Crystal record: Sc2RuPd (P4/mmm)

Sc2RuPd was modelled from Sc2RuNi (P4/mmm) by replacing Ni by Pd.

How was it computed?
Structure relaxed by r2SCAN in a DFT program. Relaxed separately: the hybrid HSE06.

Computing times, on virtual CPUs of a shared AMD EPYC server
Method | k-points | One run
r2SCAN | 12×12×6 | 42 s on 1 CPU
r2SCAN+SOC | 12×12×6 | 92 s on 1 CPU
HSE06 | 10×10×5 | 36 s on 4 CPUs
One run is the wall time to compute the 4-atom cell from scratch, at fixed geometry with those k-points, plus any analysis of its bands, orbitals and charges, which differs between methods.

The plasma energy is the unscreened one, from the bands' slopes on the Fermi surface, which was sampled on a fine grid of its own, and not on the k-mesh. It is not the plasmon's energy, which is shifted by transitions between bands. Among metals that have been measured, Drude fits to optical data mostly come within 10% of such values for simple and noble metals. They are up to about 40% lower for transition metals and their compounds, and lower still for strongly correlated ones. The mean over directions is a root mean square. The resistivity is only the part that phonons cause in a perfect, ordered crystal, by the Boltzmann equation with harmonic phonons and no thermal expansion. In tests, half of 74 compounds measured 1.1 to 2 times r2SCAN's value, or 1.2 to 2.1 times PBEsol's, in part from their defects. A quarter measured more, carbides often several times as much, and a few about a third less than was computed. The mean over directions is the inverse of the mean conductivity, and is near a polycrystal's value. HSE06 tends to make a metal's bands too wide and its moments too large, so a GGA is often nearer to measurement.

Where are the atoms?
{"space_group": "P4/mmm (No. 123)", "abc_angstrom": [3.254, 3.254, 6.416], "angles": [90, 90, 90], "sites": [["Sc", "2g", 0, 0, 0.2622], ["Pd", "1c", 0.5, 0.5, 0], ["Ru", "1d", 0.5, 0.5, 0.5]]}

What is known of its stability?
At 0 K, r2SCAN finds no imaginary vibration in a supercell of 128 atoms, though the machine-learned potential SevenNet-0 finds a vibration that is very soft or unstable.

What does the calculation predict?
Property | Method and value
Formation energy (eV/atom) | r2SCAN gives −0.869, HSE06 gives −1.013
Volume per atom (Å³) | r2SCAN gives 16.98, HSE06 gives 17.00
Resistivity from phonons at 300 K (mean over directions), in μΩ cm | r2SCAN gives 5.76
Drude plasma energy (mean over directions), in eV | r2SCAN gives 4.08

It has no band gap in r2SCAN. It has none in HSE06 either.